Hexagonal Hf4CrC2Te from first principles

This crystal was derived from Hf4AlC2Te (P-6m2) by replacing Al by Cr.

Method
GPAW relaxed the cell in PBEsol, with GPAW's PBE PAW data sets, plane waves to 550 eV, Gaussian smearing of 0.1 eV. A copy was also relaxed with the machine-learned potential PET-OMat-S, r2SCAN (VASP) and rMS-RPBEl (VASP).

Computing times, on virtual CPUs of a shared Intel Xeon server
Method | k-points | One run
PBEsol (GPAW) | 13×13×3 | 2.8 min on 4 CPUs
r2SCAN (VASP) | 13×13×3 | not given
rMS-RPBEl (VASP) | 13×13×3 | not given
PET-OMat-S | n/a | under 1 s on 1 CPU
PBEsol+DMFT (w2dynamics) | 14×14×4 | not given
One run is the wall time to compute the 8-atom cell from scratch, at fixed geometry with those k-points, plus any analysis of its bands, orbitals and charges, which differs between methods. DMFT's k-points and times are for primitive cells, which can have fewer atoms, and one run covers its bands and all the iterations of its loop.

The formation energy's elemental references include diamond-cubic C. rMS-RPBEl is a regularised meta-GGA “made simple”, meant for molecules on metals. The density of states is a broadened average over interpolated bands, and can be 20% or more from the value at the Fermi level itself. The spins were started parallel, and another order may lie lower.

Structure
The crystal is hexagonal (P-6m2). Its primitive cell in extended XYZ format, in Å:
8
Lattice="3.3178 0 0 -1.6589 2.8733 0 0 0 13.6603" pbc="T T T"
C 1.659 0.958 3.459
C 1.659 0.958 10.201
Cr 0 0 0
Te 0 1.916 6.83
Hf 0 0 4.651
Hf 0 0 9.01
Hf 0 1.916 2.148
Hf 0 1.916 11.513

Properties
Property | Method and value
Formation energy (eV/atom) | PET-OMat-S gives −0.506
Spin moment per atom (μB) | PBEsol gives 0.31, r2SCAN gives 0.38, rMS-RPBEl gives 0.38
Volume per atom (Å³) | PBEsol gives 16.28, PET-OMat-S gives 16.80
Bulk modulus (GPa) | PET-OMat-S gives 126
Density of states at E_F (states/eV per atom) | PBEsol gives 0.39, r2SCAN gives 0.35, rMS-RPBEl gives 0.44

It has no band gap in PBEsol, and the states at the Fermi level are mainly Cr d and Hf d. Dynamical mean-field theory (PBEsol+DMFT in w2dynamics; U = 4.5 eV and J = 0.7 eV on Cr d; a static U of 2 eV on Te p) describes the paramagnet at 600 K. Such results depend on U and J, and some true Mott insulators stay metals. The paramagnet is a bad metal, in which d electrons of Cr scatter too strongly to form quasiparticles, so it has no mass enhancement. It has unscreened d moments of up to 3.7 μB.

Stability
At 0 K, PET-OMat-S finds no imaginary vibration in a supercell of 32 atoms.